Relaxed structures: SrHfO3

Hydrostatic pressure was applied to SrHfO3. The atoms and the lattice relaxed at each pressure.

SrHfO3 (Pm-3m), at 2 GPa, relaxed in PBE (VASP):
{"group": "Pm-3m", "cell": {"a": 4.122}, "sites": [["Hf", "1a", 0, 0, 0], ["O", "3d", 0, 0, 0.5], ["Sr", "1b", 0.5, 0.5, 0.5]]}

SrHfO3 (Pm-3m), at 2 GPa, relaxed in PBEsol (GPAW):
{"group": "Pm-3m", "cell": {"a": 4.099}, "sites": [["Hf", "1a", 0, 0, 0], ["O", "3d", 0, 0, 0.5], ["Sr", "1b", 0.5, 0.5, 0.5]]}

SrHfO3 (Pm-3m), at 2 GPa, relaxed in rSCAN (VASP):
{"group": "Pm-3m", "cell": {"a": 4.086}, "sites": [["Hf", "1a", 0, 0, 0], ["O", "3d", 0, 0, 0.5], ["Sr", "1b", 0.5, 0.5, 0.5]]}

SrHfO3 (Pm-3m), at 4 GPa, relaxed in PBE (VASP):
{"group": "Pm-3m", "cell": {"a": 4.107}, "sites": [["Hf", "1a", 0, 0, 0], ["O", "3d", 0, 0, 0.5], ["Sr", "1b", 0.5, 0.5, 0.5]]}

SrHfO3 (Pm-3m), at 4 GPa, relaxed in PBEsol (GPAW):
{"group": "Pm-3m", "cell": {"a": 4.085}, "sites": [["Hf", "1a", 0, 0, 0], ["O", "3d", 0, 0, 0.5], ["Sr", "1b", 0.5, 0.5, 0.5]]}

SrHfO3 (Pm-3m), at 4 GPa, relaxed in rSCAN (VASP):
{"group": "Pm-3m", "cell": {"a": 4.072}, "sites": [["Hf", "1a", 0, 0, 0], ["O", "3d", 0, 0, 0.5], ["Sr", "1b", 0.5, 0.5, 0.5]]}

SrHfO3 (Pm-3m), at 8 GPa, relaxed in PBE (VASP):
{"group": "Pm-3m", "cell": {"a": 4.078}, "sites": [["Hf", "1a", 0, 0, 0], ["O", "3d", 0, 0, 0.5], ["Sr", "1b", 0.5, 0.5, 0.5]]}

SrHfO3 (Pm-3m), at 8 GPa, relaxed in PBEsol (GPAW):
{"group": "Pm-3m", "cell": {"a": 4.058}, "sites": [["Hf", "1a", 0, 0, 0], ["O", "3d", 0, 0, 0.5], ["Sr", "1b", 0.5, 0.5, 0.5]]}

SrHfO3 (Pm-3m), at 8 GPa, relaxed in rSCAN (VASP):
{"group": "Pm-3m", "cell": {"a": 4.046}, "sites": [["Hf", "1a", 0, 0, 0], ["O", "3d", 0, 0, 0.5], ["Sr", "1b", 0.5, 0.5, 0.5]]}
